Cd2Mg5O7 (R3m)

This crystal was derived from Cd2Zn5O7 (R3m; itself made from ZnO by substitution) by replacing Zn by Mg.

Structure relaxed by r2SCAN in our DFT code. Also run on that structure: the hybrid HSE06 (our DFT code) and the hybrid PBEsol0+SOC (our DFT code). Relaxed separately: PBEsol (our DFT code).

Computing times, on virtual CPUs of a shared AMD EPYC server
Method | k-points | One run
r2SCAN (our DFT code) | 11×11×11 | 3.5 min on 2 CPUs
r2SCAN (VASP) | 11×11×11 | not given
PBEsol (our DFT code) | 11×11×11 | 1.7 min on 2 CPUs
SCAN+rVV10 (VASP) | 11×11×11 | not given
r2SCAN (our DFT code, second run) | 11×11×11 | 92 s on 2 CPUs
PBEsol0+SOC (our DFT code) | 6×6×6 | 4.9 min on 16 CPUs
HSE06 (our DFT code) | 10×10×10 | 95 s on 16 CPUs
One run is the wall time to compute the 14-atom cell from scratch, at fixed geometry with those k-points, plus any analysis of its bands, orbitals and charges, which differs between methods.

PBEsol0 is a global hybrid on PBEsol.

Property | r2SCAN | HSE06 | PBEsol | PBEsol0+SOC
Band gap (eV) | 0.70 | 1.59 | 0.35 | 2.22
Formation energy (eV/atom) | −2.315 | n/a | −2.130 | n/a
Volume per atom (Å³) | 13.05 | n/a | 13.07 | n/a
Harmonic-mean electron mass (m_e) | 0.437 | 0.507 | 0.313 | n/a
Harmonic-mean hole mass (m_e) | 1.18 | 1.27 | 0.90 | n/a

In r2SCAN the gap is direct; the valence edge is mainly O p; the conduction edge is mainly Cd s and O p.

At 0 K, the machine-learned potential MACE-MPA-0 finds no imaginary vibration in a supercell of 56 atoms.

Trigonal, R3m (No. 160, hexagonal axes), with a = 3.300 Å, c = 58.130 Å
O 3a (0, 0, 0.3140), 3a (0, 0, 0.6027), 3a (0, 0, 0.8911), 3a (0, 0, 0.1794), 3a (0, 0, 0.4678), 3a (0, 0, 0.7569), 3a (0, 0, 0.0352)
Mg 3a (0, 0, 0.2805), 3a (0, 0, 0.5689), 3a (0, 0, 0.8572), 3a (0, 0, 0.1456), 3a (0, 0, 0.4339)
Cd 3a (0, 0, 0.9978), 3a (0, 0, 0.7191)

Mg has 4 O at 1.95 to 2.01 Å; Cd has 4 O at 2.15 to 2.20 Å.